Relaxed structures: CoAl

In CoAl, every Al atom was replaced by Ga or Ge. Each began in the structure of CoAl, and the atoms and the lattice relaxed within its symmetry.

CoGe (Pm-3m), spin-polarized, relaxed in AM05 (VASP):
{"group": "Pm-3m", "cell": {"a": 2.878}, "sites": [["Co", "1b", 0.5, 0.5, 0.5], ["Ge", "1a", 0, 0, 0]]}

CoGa (Pm-3m), held on the lattice of CoAl, spin-polarized, relaxed in AM05 (VASP):
{"group": "Pm-3m", "cell": {"a": 2.822}, "sites": [["Co", "1b", 0.5, 0.5, 0.5], ["Ga", "1a", 0, 0, 0]]}

CoGa (Pm-3m), held on the lattice of CoAl, spin-polarized, relaxed in LDA (CP2K):
{"group": "Pm-3m", "cell": {"a": 2.788}, "sites": [["Co", "1b", 0.5, 0.5, 0.5], ["Ga", "1a", 0, 0, 0]]}
